Relaxed structures: SbNbO4

In SbNbO4, every Sb atom was replaced by P, V, As or In. Each began in the structure of SbNbO4, and the atoms and the lattice relaxed within its symmetry.

PNbO4 (Cmmm), unstable to distortion according to a learned potential, relaxed in LDA:
{"group": "Cmmm", "cell": {"a": 6.446, "b": 6.483, "c": 2.65}, "sites": [["Nb", "2a", 0, 0, 0], ["O", "4g", 0.1776, 0.5, 0], ["O", "4j", 0, 0.2472, 0.5], ["P", "2c", 0, 0.5, 0.5]]}

VNbO4 (Cmmm), spin-polarized, unstable to distortion according to a learned potential, relaxed in LDA:
{"group": "Cmmm", "cell": {"a": 6.527, "b": 6.616, "c": 2.91}, "sites": [["Nb", "2a", 0, 0, 0], ["O", "4g", 0.1959, 0.5, 0], ["O", "4j", 0, 0.2074, 0.5], ["V", "2c", 0, 0.5, 0.5]]}

AsNbO4 (Cmmm), unstable to distortion according to a learned potential, relaxed in LDA:
{"group": "Cmmm", "cell": {"a": 6.653, "b": 6.772, "c": 3.082}, "sites": [["As", "2c", 0, 0.5, 0.5], ["Nb", "2a", 0, 0, 0], ["O", "4g", 0.2078, 0.5, 0], ["O", "4j", 0, 0.1905, 0.5]]}

InNbO4 (Cmmm), unstable to distortion according to a learned potential, relaxed in LDA:
{"group": "Cmmm", "cell": {"a": 6.704, "b": 6.897, "c": 3.115}, "sites": [["In", "2c", 0, 0.5, 0.5], ["Nb", "2a", 0, 0, 0], ["O", "4g", 0.2104, 0.5, 0], ["O", "4j", 0, 0.1822, 0.5]]}

AsNbO4 (Cmmm), held on the lattice of SbNbO4, relaxed in LDA:
{"group": "Cmmm", "cell": {"a": 6.966, "b": 7.068, "c": 3.164}, "sites": [["As", "2c", 0, 0.5, 0.5], ["Nb", "2a", 0, 0, 0], ["O", "4g", 0.2119, 0.5, 0], ["O", "4j", 0, 0.1807, 0.5]]}
